AgCoP2O7 (P21)

The starting structure is that of LiVP2O7 (P21), with V replaced by Co, and Li replaced by Ag.

Method
VASP relaxed the atoms and the lattice in PBE+U, with PBE PAW potentials (O, P, Co, Ag), a 520 eV cutoff, Gaussian smearing of 0.05 eV, U = 3.32 eV on Co d and 5×3×4 k-points along the computed cell's own vectors. r2SCAN was run once at that geometry, with no U, from the same starting spins. The spins are collinear and spin–orbit coupling is left out, so no moment has an orbital part. An atom's moment is the part within a sphere round it, so the atoms' moments needn't add up to the cell's. In a test, such moments on V to Ni lay typically 0.2 to 0.4 μB from measured ordered moments. In a test, a search of spin orders like the one below ended with antiparallel spins for three in four known antiferromagnets, and with parallel ones for seven in eight ferromagnets.

Computing times, on virtual CPUs of a shared server
Method | k-points | Work | Runs | Total CPU time
PBE+U (VASP) | 5×3×4 | 1 cell of 22 atoms, relaxed | 19 | 14 h
r2SCAN (VASP) | 5×3×4 | 1 cell of 22 atoms, fixed geometry | 1 | 2.4 h
A total includes any relaxation, mostly from another method's geometry, and further runs for band edges, spin states, other properties or references, whose cells and meshes can differ.

The PBE+U formation energy is against the pure elements, each relaxed by the same method but with no U on Co. It includes the fitted corrections of Wang et al. (2021) that the Materials Project uses: −0.687 eV for each O and −1.638 eV for each Co. In a test on known compounds, such values lay typically 0.05 eV per atom from measured enthalpies, and over 0.18 in one case of ten. It doesn't show whether the crystal is stable against other compounds.

Results
Net spin moment of the 22-atom cell: PBE+U gives 0.00 μB, r2SCAN gives 0.00 μB
Formation energy: PBE+U gives −2.058 eV/atom
Volume: PBE+U gives 13.23 Å³ per atom

In PBE+U the state given has antiparallel spins that cancel, and a gap at the computed k-points. Its spins started with sizes of 4 μB on Co. The crystal was first relaxed from a start with parallel spins, and one other pattern of signs was then tried at that geometry. That lay 8 meV per atom of Co below the first state, so it was relaxed in its turn and is the one given. The first had antiparallel spins that don't cancel, with a net moment of 4.05 μB for this cell. So small a difference leaves the true order open. The same was done from low starting moments on Co, which ended 51 meV per atom higher, with no moment on Co. The relaxation kept the symmetry of the atoms and their starting spins. Any distortions of under 0.02 Å were then averaged out.

Structure
The crystal is monoclinic (P21). Its 22-atom cell in extended XYZ format, in Å:
22
Lattice="5.0057 0 0.0321 0 8.6344 0 -2.2151 0 6.7196" pbc="T T T"
O 1.145 8.174 6.684
O 2.916 2.961 5.089
O 3.266 0.718 3.827
O -0.475 5.036 2.925
O 1.646 3.857 0.068
O -0.125 7.278 1.662
O 4.384 2.894 0.83
O -1.593 7.211 5.921
O 1.879 5.828 2.225
O 0.54 7.004 4.052
O 3.815 5.65 0.07
O -1.024 1.333 6.682
O 2.251 2.687 2.7
O 0.912 1.511 4.527
P -1.632 2.748 6.604
P 4.422 7.066 0.147
P 0.507 6.211 2.705
P 2.284 1.894 4.047
Co -0.315 0.023 5.133
Co 3.106 4.34 1.619
Ag -0.114 5.348 5.309
Ag 2.905 1.031 1.443

Spin moments in μB, in the same order of atoms:
PBE+U: −0.04 −0.01 −0.06 0.06 0.04 0.01 −0.02 0.02 0.00 0.17 0.05 −0.05 −0.17 0.00 0.00 0.00 −0.01 0.01 2.77 −2.77 0.37 −0.37
r2SCAN: 0.04 0.00 0.06 −0.06 −0.04 0.00 −0.04 0.04 −0.07 0.04 −0.04 0.04 −0.04 0.07 0.00 0.00 0.00 0.00 2.92 −2.92 −0.03 0.03